Relaxed structures: SnGe4Si

In SnGe4Si, one Sn atom in 6 was replaced by As or Bi. All runs used one cell of 36 atoms, in which the atoms and the lattice relaxed.

SnGe4Si (P1), relaxed in PBEsol (GPAW):
36
Lattice="-7.0557 -6.6769 0.0125 3.5176 -6.6775 6.1127 -3.5388 6.677 6.1243" pbc="T T T"
Ge -2.468 -0.291 1.921
Sn -2.374 -2.918 2.024
Si -4.76 -6.267 2.052
Ge -4.844 -3.846 2.097
Ge -5.751 -7.185 4.04
Ge -5.751 -0.508 4.04
Sn -1.165 -6.256 4.1
Si -5.834 -2.929 4.086
Si 1.222 -2.929 4.073
Sn -1.165 0.422 4.1
Ge -8.126 -3.628 4.216
Ge -1.07 -3.628 4.204
Ge -4.657 -10.464 6.001
Ge -4.658 -3.787 6.001
Ge -4.658 2.89 6
Ge -4.717 -6.26 6.079
Ge 2.339 -6.261 6.066
Ge -4.718 0.417 6.078
Ge -2.359 -9.6 6.172
Ge -2.419 -7.127 6.249
Ge -2.359 -2.923 6.171
Ge -2.42 -0.45 6.248
Ge -2.359 3.754 6.171
Ge -9.475 -0.45 6.261
Ge -6.006 -6.969 8.045
Ge -6.007 -0.291 8.045
Sn -5.912 -2.918 8.149
Sn 1.144 -2.919 8.137
Si -1.242 -6.268 8.164
Ge -8.382 -3.846 8.222
Ge -1.326 -3.846 8.21
Si -1.243 0.409 8.164
Sn -4.703 -6.256 10.225
Si -2.317 -2.929 10.198
Ge -2.234 -0.508 10.152
Ge -4.609 -3.628 10.328

As substituting for Sn in SnGe4Si (P1), 1 in 6, relaxed in PBEsol (GPAW):
36
Lattice="-7.0528 -6.6514 0.0001 3.5229 -6.6479 6.1092 -3.5272 6.6523 6.1164" pbc="T T T"
Ge -2.453 -0.396 1.931
Si -4.728 -6.205 2.047
As -2.382 -2.926 2.005
Ge -4.789 -3.774 2.076
Ge -5.714 -7.141 4.033
Sn -1.159 -6.206 4.088
Ge -1.108 -3.568 4.135
Si -5.812 -2.906 4.08
Si 1.216 -2.91 4.053
Ge -5.748 -0.488 4.055
Sn -1.144 0.379 4.097
Ge -8.118 -3.632 4.174
Ge -4.68 -10.452 5.985
Ge -4.651 -3.772 5.986
Ge -4.684 2.933 6.027
Ge -2.359 -9.561 6.143
Ge 2.347 -6.284 6.064
Ge -4.697 -6.236 6.074
Ge -4.707 0.451 6.082
Ge -2.408 -7.09 6.234
Ge -2.362 -2.907 6.16
Ge -2.355 3.751 6.173
Ge -9.441 -0.426 6.262
Ge -2.414 -0.432 6.256
Ge -5.989 -6.937 8.034
Ge -5.982 -0.28 8.04
Sn -5.913 -2.901 8.125
Sn 1.159 -2.9 8.126
Si -1.222 -6.292 8.157
Ge -1.285 -3.858 8.197
Ge -8.372 -3.831 8.195
Si -1.222 0.408 8.157
Ge -2.225 -0.501 10.136
Sn -4.693 -6.231 10.206
Si -2.324 -2.916 10.182
Ge -4.607 -3.611 10.289

Bi substituting for Sn in SnGe4Si (P1), 1 in 6, relaxed in PBEsol (GPAW):
36
Lattice="-7.0821 -6.6778 -0.0021 3.5426 -6.6775 6.1574 -3.5403 6.6791 6.1577" pbc="T T T"
Ge -2.46 -0.208 1.941
Bi -2.384 -2.955 2.025
Si -4.783 -6.282 2.054
Ge -4.991 -3.87 2.089
Ge -5.752 -7.183 4.066
Sn -1.159 -6.273 4.135
Si -5.857 -2.924 4.113
Si 1.249 -2.928 4.105
Ge -5.767 -0.504 4.061
Sn -1.143 0.421 4.141
Ge -8.152 -3.618 4.217
Ge -1.024 -3.648 4.319
Ge -4.608 2.867 5.911
Ge -4.673 -10.463 6.025
Ge -4.671 -3.788 6.023
Ge -4.717 -6.267 6.113
Ge 2.369 -6.265 6.092
Ge -4.713 0.402 6.098
Ge -2.374 -9.594 6.184
Ge -2.371 -2.919 6.231
Ge -2.342 3.759 6.209
Ge -2.414 -7.122 6.298
Ge -9.496 -0.446 6.286
Ge -2.407 -0.443 6.296
Ge -6.009 -6.962 8.091
Ge -6.01 -0.263 8.092
Si -1.239 -6.273 8.219
Sn -5.92 -2.907 8.186
Sn 1.164 -2.916 8.19
Si -1.226 0.406 8.214
Ge -8.4 -3.845 8.255
Ge -1.309 -3.846 8.257
Si -2.317 -2.923 10.234
Ge -2.217 -0.502 10.212
Sn -4.704 -6.264 10.277
Ge -4.612 -3.627 10.372
